Relaxed structures: Ta2Nb3CN4

In Ta2Nb3CN4, one C atom in 4 was replaced by O or Si. All runs used one cell of 40 atoms, in which the atoms and the lattice relaxed.

Ta2Nb3CN4 (P3m1), relaxed in r2SCAN (VASP):
{"group": "P3m1", "cell": {"a": 2.98, "c": 14.439}, "sites": [["C", "1c", "2/3", "1/3", 0.0015], ["N", "1c", "2/3", "1/3", 0.2009], ["N", "1c", "2/3", "1/3", 0.4021], ["N", "1c", "2/3", "1/3", 0.5976], ["N", "1c", "2/3", "1/3", 0.7975], ["Nb", "1b", "1/3", "2/3", 0.3001], ["Nb", "1b", "1/3", "2/3", 0.7], ["Nb", "1b", "1/3", "2/3", 0.9015], ["Ta", "1b", "1/3", "2/3", 0.0989], ["Ta", "1b", "1/3", "2/3", 0.5]]}

O substituting for C in Ta2Nb3CN4 (P3m1), 1 in 4, relaxed in PBE (VASP):
{"group": "P3m1", "cell": {"a": 5.938, "c": 14.443}, "sites": [["C", "3d", 0.0011, 0.5006, 0.0001], ["N", "1a", 0, 0, 0.202], ["N", "1a", 0, 0, 0.4008], ["N", "1a", 0, 0, 0.599], ["N", "1a", 0, 0, 0.799], ["N", "3d", 0.0027, 0.5014, 0.7986], ["N", "3d", 0.0032, 0.5016, 0.2019], ["N", "3d", 0.5, 0.0001, 0.4007], ["N", "3d", 0.5001, 0.0002, 0.5991], ["Nb", "1c", "2/3", "1/3", 0.0995], ["Nb", "1c", "2/3", "1/3", 0.2999], ["Nb", "1c", "2/3", "1/3", 0.6997], ["Nb", "3d", 0.1666, 0.3331, 0.6996], ["Nb", "3d", 0.1666, 0.3332, 0.3], ["Nb", "3d", 0.1687, 0.3374, 0.1007], ["O", "1a", 0, 0, 0.9989], ["Ta", "1c", "2/3", "1/3", 0.4998], ["Ta", "1c", "2/3", "1/3", 0.9014], ["Ta", "3d", 0.1667, 0.3333, 0.4998], ["Ta", "3d", 0.1691, 0.3382, 0.8995]]}

Si substituting for C in Ta2Nb3CN4 (P3m1), 1 in 4, relaxed in PBE (VASP):
{"group": "P3m1", "cell": {"a": 5.994, "c": 14.564}, "sites": [["C", "3d", 0.0003, 0.5002, 0.9997], ["N", "1a", 0, 0, 0.2076], ["N", "1a", 0, 0, 0.4022], ["N", "1a", 0, 0, 0.5974], ["N", "1a", 0, 0, 0.7928], ["N", "3d", 0.5003, 0.0005, 0.402], ["N", "3d", 0.5003, 0.0006, 0.5977], ["N", "3d", 0.5013, 0.0026, 0.794], ["N", "3d", 0.5013, 0.0027, 0.2068], ["Nb", "1c", "2/3", "1/3", 0.0989], ["Nb", "1c", "2/3", "1/3", 0.3013], ["Nb", "1c", "2/3", "1/3", 0.6981], ["Nb", "3d", 0.1661, 0.3321, 0.6971], ["Nb", "3d", 0.1661, 0.3322, 0.3024], ["Nb", "3d", 0.1753, 0.3506, 0.1056], ["Si", "1a", 0, 0, 0.0018], ["Ta", "1c", "2/3", "1/3", 0.4997], ["Ta", "1c", "2/3", "1/3", 0.9013], ["Ta", "3d", 0.1668, 0.3335, 0.4997], ["Ta", "3d", 0.1744, 0.3489, 0.8947]]}

Si substituting for C in Ta2Nb3CN4 (P3m1), 1 in 4, relaxed in r2SCAN (VASP):
{"group": "P3m1", "cell": {"a": 6.001, "c": 14.588}, "sites": [["C", "3d", 0.0001, 0.5001, 0.9981], ["N", "1a", 0, 0, 0.2076], ["N", "1a", 0, 0, 0.4039], ["N", "1a", 0, 0, 0.5963], ["N", "1a", 0, 0, 0.7937], ["N", "3d", 0.5003, 0.0005, 0.4037], ["N", "3d", 0.5003, 0.0006, 0.5966], ["N", "3d", 0.5014, 0.0027, 0.7953], ["N", "3d", 0.5014, 0.0029, 0.2067], ["Nb", "1c", "2/3", "1/3", 0.0983], ["Nb", "1c", "2/3", "1/3", 0.3016], ["Nb", "1c", "2/3", "1/3", 0.6981], ["Nb", "3d", 0.166, 0.3321, 0.6971], ["Nb", "3d", 0.1661, 0.3323, 0.3027], ["Nb", "3d", 0.1749, 0.3499, 0.1047], ["Si", "1a", 0, 0, 0.0007], ["Ta", "1c", "2/3", "1/3", 0.5], ["Ta", "1c", "2/3", "1/3", 0.9011], ["Ta", "3d", 0.1668, 0.3335, 0.4999], ["Ta", "3d", 0.1747, 0.3494, 0.8948]]}
